Relaxed structures: LaTaN2O

In LaTaN2O, a fraction x of the La atoms was replaced by Lu. Every composition used one cell of 10 atoms with 2 of these sites, and the atoms and the lattice relaxed.

LaTaN2O (Fmmm), unstable to distortion according to a learned potential, relaxed in r2SCAN (VASP):
{"group": "Fmmm", "cell": {"a": 7.916, "b": 8.032, "c": 8.274}, "sites": [["La", "8i", 0, 0, 0.246], ["N", "8f", 0.25, 0.25, 0.25], ["N", "8g", 0.1893, 0, 0], ["O", "8h", 0, 0.1887, 0.5], ["Ta", "8e", 0.25, 0.25, 0]]}

LaLuTa2N4O2 (Fmm2), unstable to distortion according to a learned potential, relaxed in PBEsol (VASP):
{"group": "Fmm2", "cell": {"a": 7.736, "b": 7.8, "c": 8.222}, "sites": [["La", "4a", 0, 0, 0.2481], ["Lu", "4a", 0, 0, 0.7577], ["N", "8b", 0.25, 0.25, 0.2477], ["N", "8d", 0.1751, 0, 0.9822], ["O", "8c", 0, 0.1727, 0.5126], ["Ta", "8b", 0.25, 0.25, 0.0045]]}

LaLuTa2N4O2 (Fmm2), unstable to distortion according to a learned potential, relaxed in HSE06 (VASP):
{"group": "Fmm2", "cell": {"a": 7.774, "b": 7.828, "c": 8.231}, "sites": [["La", "4a", 0, 0, 0.2484], ["Lu", "4a", 0, 0, 0.759], ["N", "8b", 0.25, 0.25, 0.2466], ["N", "8d", 0.1785, 0, 0.9826], ["O", "8c", 0, 0.1763, 0.5102], ["Ta", "8b", 0.25, 0.25, 0.0069]]}

LuTaN2O (Fmmm), unstable to distortion according to a learned potential, relaxed in PBEsol (VASP):
{"group": "Fmmm", "cell": {"a": 7.619, "b": 7.689, "c": 8.123}, "sites": [["Lu", "8i", 0, 0, 0.2421], ["N", "8f", 0.25, 0.25, 0.25], ["N", "8g", 0.1643, 0, 0], ["O", "8h", 0, 0.1624, 0.5], ["Ta", "8e", 0.25, 0.25, 0]]}

LuTaN2O (Fmmm), unstable to distortion according to a learned potential, relaxed in HSE06 (VASP):
{"group": "Fmmm", "cell": {"a": 7.657, "b": 7.723, "c": 8.119}, "sites": [["Lu", "8i", 0, 0, 0.2421], ["N", "8f", 0.25, 0.25, 0.25], ["N", "8g", 0.1681, 0, 0], ["O", "8h", 0, 0.1656, 0.5], ["Ta", "8e", 0.25, 0.25, 0]]}
